Relaxed structures: Hf2TiS6

Sheets with different numbers of layers were taken from layered Hf2TiS6, stacked as in the bulk. Each sheet stands free in vacuum, and its atoms and in-plane lattice relaxed.

Hf2TiS6 (C2/m), relaxed in LDA (SIESTA):
{"group": "C2/m", "cell": {"a": 12.71, "b": 3.49, "c": 8.221, "beta": 104.45}, "sites": [["Hf", "4i", 0.1629, 0.5, 0.3307], ["S", "4i", 0.0337, 0.5, 0.8136], ["S", "4i", 0.1355, 0, 0.5343], ["S", "4i", 0.1924, 0, 0.1292], ["Ti", "2a", 0, 0, 0]]}

A sheet of Hf2TiS6 (C2/m), 1 layer, relaxed in rev-vdW-DF2 (VASP):
9
Lattice="9.3778 0 0 -0.6726 3.4876 0 0 0 15.9557" pbc="T T F"
S 1.936 0.373 6.548
S 4.675 2.71 6.502
S 8.121 1.566 6.565
Ti 0 0 7.978
Hf 6.064 1.17 7.955
Hf 2.641 2.318 8.001
S 0.585 1.921 9.391
S 6.769 3.114 9.408
S 4.03 0.777 9.454

A sheet of Hf2TiS6 (C2/m), 2 layers, relaxed in r2SCAN+D3(BJ) (VASP):
18
Lattice="9.4004 0.0004 0 -0.6741 3.4952 0 0 0 21.7209" pbc="T T F"
S 1.94 0.374 6.528
S 8.139 1.57 6.544
S 4.688 2.717 6.477
Hf 6.077 1.172 7.912
Hf 2.648 2.323 7.959
Ti 8.723 3.495 7.953
S 0.592 1.927 9.345
S 4.04 0.779 9.393
S 6.777 3.12 9.354
S 1.993 0.384 12.328
S 7.983 1.54 12.367
S 4.767 2.732 12.375
Ti 6.036 1.164 13.768
Hf 2.711 2.335 13.762
Hf 8.683 3.487 13.809
S 4.094 0.79 15.193
S 0.671 1.942 15.244
S 6.621 3.089 15.177

A sheet of Hf2TiS6 (C2/m), 2 layers, relaxed in rev-vdW-DF2 (VASP):
18
Lattice="9.3726 -0.0001 0 -0.6723 3.4858 0 0 0 21.7209" pbc="T T F"
S 1.93 0.372 6.539
S 4.671 2.709 6.482
S 8.121 1.566 6.557
Hf 6.061 1.169 7.932
Hf 2.638 2.316 7.986
Ti 8.696 3.485 7.983
S 4.032 0.778 9.438
S 0.587 1.921 9.39
S 6.757 3.111 9.398
S 1.984 0.383 12.283
S 7.958 1.535 12.322
S 4.756 2.725 12.331
Ti 6.019 1.161 13.738
Hf 2.705 2.329 13.735
Hf 8.654 3.477 13.788
S 4.085 0.788 15.182
S 0.672 1.937 15.239
S 6.594 3.079 15.164

A sheet of Hf2TiS6 (C2/m), 2 layers, relaxed in LDA (SIESTA):
18
Lattice="9.2238 0.0002 0 -0.6615 3.4299 0 0 0 21.7209" pbc="T T F"
S 1.897 0.366 6.648
S 4.594 2.665 6.591
S 7.995 1.542 6.665
Hf 5.965 1.15 8.03
Hf 2.594 2.279 8.085
Ti 8.556 3.429 8.092
S 3.97 0.766 9.531
S 0.579 1.89 9.496
S 6.644 3.06 9.499
S 1.95 0.376 12.19
S 7.838 1.512 12.222
S 4.68 2.681 12.225
Ti 5.926 1.143 13.628
Hf 2.665 2.293 13.635
Hf 8.517 3.421 13.691
S 4.023 0.776 15.073
S 0.664 1.907 15.13
S 6.487 3.03 15.055
